Relaxed structures: CsAuF6

In CsAuF6, every Cs atom was replaced by K or Rb. Each began in the structure of CsAuF6, and the atoms and the lattice relaxed within its symmetry.

CsAuF6 (R-3m), relaxed in optPBE-vdW (VASP):
{"group": "R-3m", "cell": {"a": 8.055, "c": 7.999}, "sites": [["Au", "3b", 0, 0, 0.5], ["Cs", "3a", 0, 0, 0], ["F", "18h", 0.1082, 0.5541, 0.311]]}

CsAuF6 (R-3m), relaxed in CAM-B3LYP (our DFT code):
{"group": "R-3m", "cell": {"a": 8.071, "c": 8.135}, "sites": [["Au", "3b", 0, 0, 0.5], ["Cs", "3a", 0, 0, 0], ["F", "18h", 0.1093, 0.2186, 0.6376]]}

CsAuF6 (R-3m), relaxed in LDA (SIESTA):
{"group": "R-3m", "cell": {"a": 7.644, "c": 7.542}, "sites": [["Au", "3b", 0, 0, 0.5], ["Cs", "3a", 0, 0, 0], ["F", "18h", 0.1007, 0.5503, 0.3186]]}

KAuF6 (R-3m), relaxed in r2SCAN (our DFT code) (doubtful: two programs disagree under PBEsol):
{"group": "R-3m", "cell": {"a": 7.601, "c": 7.256}, "sites": [["Au", "3b", 0, 0, 0.5], ["F", "18h", 0.1021, 0.5511, 0.3256], ["K", "3a", 0, 0, 0]]}

KAuF6 (R-3m), relaxed in PBEsol (our DFT code) (doubtful: two programs disagree under PBEsol):
{"group": "R-3m", "cell": {"a": 7.717, "c": 7.304}, "sites": [["Au", "3b", 0, 0, 0.5], ["F", "18h", 0.1056, 0.5528, 0.325], ["K", "3a", 0, 0, 0]]}

KAuF6 (R-3m), relaxed in optPBE-vdW (VASP):
{"group": "R-3m", "cell": {"a": 7.664, "c": 7.339}, "sites": [["Au", "3b", 0, 0, 0.5], ["F", "18h", 0.0998, 0.5499, 0.3275], ["K", "3a", 0, 0, 0]]}

KAuF6 (R-3m), relaxed in CAM-B3LYP (our DFT code):
{"group": "R-3m", "cell": {"a": 7.618, "c": 7.382}, "sites": [["Au", "3b", 0, 0, 0.5], ["F", "18h", 0.1041, 0.552, 0.321], ["K", "3a", 0, 0, 0]]}

KAuF6 (R-3m), relaxed in HSE06 (our DFT code):
{"group": "R-3m", "cell": {"a": 7.774, "c": 7.458}, "sites": [["Au", "3b", 0, 0, 0.5], ["F", "18h", 0.1084, 0.5542, 0.3193], ["K", "3a", 0, 0, 0]]}

KAuF6 (R-3m), relaxed in LDA (SIESTA):
{"group": "R-3m", "cell": {"a": 7.297, "c": 6.954}, "sites": [["Au", "3b", 0, 0, 0.5], ["F", "18h", 0.0937, 0.5468, 0.3363], ["K", "3a", 0, 0, 0]]}

RbAuF6 (R-3m), relaxed in r2SCAN (our DFT code) (doubtful: two programs disagree under PBEsol):
{"group": "R-3m", "cell": {"a": 7.774, "c": 7.551}, "sites": [["Au", "3b", 0, 0, 0.5], ["F", "18h", 0.1059, 0.553, 0.3178], ["Rb", "3a", 0, 0, 0]]}

RbAuF6 (R-3m), relaxed in PBEsol (our DFT code) (doubtful: two programs disagree under PBEsol):
{"group": "R-3m", "cell": {"a": 7.861, "c": 7.597}, "sites": [["Au", "3b", 0, 0, 0.5], ["F", "18h", 0.1086, 0.5543, 0.3174], ["Rb", "3a", 0, 0, 0]]}

RbAuF6 (R-3m), relaxed in optPBE-vdW (VASP):
{"group": "R-3m", "cell": {"a": 7.829, "c": 7.609}, "sites": [["Au", "3b", 0, 0, 0.5], ["F", "18h", 0.1033, 0.5517, 0.3201], ["Rb", "3a", 0, 0, 0]]}

RbAuF6 (R-3m), relaxed in CAM-B3LYP (our DFT code):
{"group": "R-3m", "cell": {"a": 7.797, "c": 7.702}, "sites": [["Au", "3b", 0, 0, 0.5], ["F", "18h", 0.1082, 0.5541, 0.3133], ["Rb", "3a", 0, 0, 0]]}

RbAuF6 (R-3m), relaxed in HSE06 (our DFT code):
{"group": "R-3m", "cell": {"a": 7.934, "c": 7.774}, "sites": [["Au", "3b", 0, 0, 0.5], ["F", "18h", 0.1107, 0.2215, 0.6452], ["Rb", "3a", 0, 0, 0]]}

RbAuF6 (R-3m), relaxed in LDA (SIESTA):
{"group": "R-3m", "cell": {"a": 7.449, "c": 7.192}, "sites": [["Au", "3b", 0, 0, 0.5], ["F", "18h", 0.0968, 0.5484, 0.3285], ["Rb", "3a", 0, 0, 0]]}

RbAuF6 (R-3m), held on the lattice of CsAuF6, relaxed in r2SCAN (our DFT code) (doubtful: two programs disagree under PBEsol):
{"group": "R-3m", "cell": {"a": 8.03, "c": 7.977}, "sites": [["Au", "3b", 0, 0, 0.5], ["F", "18h", 0.1104, 0.2207, 0.6431], ["Rb", "3a", 0, 0, 0]]}

RbAuF6 (R-3m), held on the lattice of CsAuF6, relaxed in PBEsol (our DFT code) (doubtful: two programs disagree under PBEsol):
{"group": "R-3m", "cell": {"a": 8.071, "c": 7.983}, "sites": [["Au", "3b", 0, 0, 0.5], ["F", "18h", 0.1096, 0.2193, 0.6435], ["Rb", "3a", 0, 0, 0]]}

RbAuF6 (R-3m), held on the lattice of CsAuF6, relaxed in optPBE-vdW (VASP):
{"group": "R-3m", "cell": {"a": 8.055, "c": 7.999}, "sites": [["Au", "3b", 0, 0, 0.5], ["F", "18h", 0.109, 0.5545, 0.3127], ["Rb", "3a", 0, 0, 0]]}

RbAuF6 (R-3m), held on the lattice of CsAuF6, relaxed in CAM-B3LYP (our DFT code):
{"group": "R-3m", "cell": {"a": 8.07, "c": 8.14}, "sites": [["Au", "3b", 0, 0, 0.5], ["F", "18h", 0.1092, 0.2183, 0.6384], ["Rb", "3a", 0, 0, 0]]}

RbAuF6 (R-3m), held on the lattice of CsAuF6, relaxed in HSE06 (our DFT code):
{"group": "R-3m", "cell": {"a": 8.183, "c": 8.188}, "sites": [["Au", "3b", 0, 0, 0.5], ["F", "18h", 0.1077, 0.2154, 0.6376], ["Rb", "3a", 0, 0, 0]]}

RbAuF6 (R-3m), held on the lattice of CsAuF6, relaxed in LDA (SIESTA):
{"group": "R-3m", "cell": {"a": 7.644, "c": 7.541}, "sites": [["Au", "3b", 0, 0, 0.5], ["F", "18h", 0.1025, 0.5513, 0.3215], ["Rb", "3a", 0, 0, 0]]}
